Relaxed structures: SnGe3Te4

In SnGe3Te4, every Te atom was replaced by S or Se. Each began in the structure of SnGe3Te4, and the atoms and the lattice relaxed within its symmetry.

SnGe3Te4 (Pm), relaxed in PBEsol (VASP):
{"group": "Pm", "cell": {"a": 4.308, "b": 8.467, "c": 6.067, "beta": 91.39}, "sites": [["Ge", "1a", 0.5039, 0, 0.5048], ["Ge", "2c", 0.9902, 0.2474, 0.0043], ["Sn", "1b", 0.5088, 0.5, 0.4949], ["Te", "1a", 0.5452, 0, 0.9747], ["Te", "1b", 0.5534, 0.5, 0.9848], ["Te", "2c", 0.038, 0.2376, 0.4741]]}

SnGe3S4 (Pm), relaxed in PBEsol (VASP):
{"group": "Pm", "cell": {"a": 3.907, "b": 7.698, "c": 5.511, "beta": 91.63}, "sites": [["Ge", "1a", 0.5009, 0, 0.4989], ["Ge", "2c", 0.9882, 0.2452, 0.0115], ["S", "1a", 0.5489, 0, 0.9733], ["S", "1b", 0.5594, 0.5, 0.9937], ["S", "2c", 0.0351, 0.2357, 0.4644], ["Sn", "1b", 0.5123, 0.5, 0.4982]]}

SnGe3Se4 (Pm), relaxed in PBEsol (VASP):
{"group": "Pm", "cell": {"a": 4.041, "b": 7.987, "c": 5.728, "beta": 91.34}, "sites": [["Ge", "1a", 0.5082, 0, 0.504], ["Ge", "2c", 0.9916, 0.2462, 0.0071], ["Se", "1a", 0.5449, 0, 0.972], ["Se", "1b", 0.5546, 0.5, 0.9849], ["Se", "2c", 0.0325, 0.2371, 0.4724], ["Sn", "1b", 0.512, 0.5, 0.4961]]}
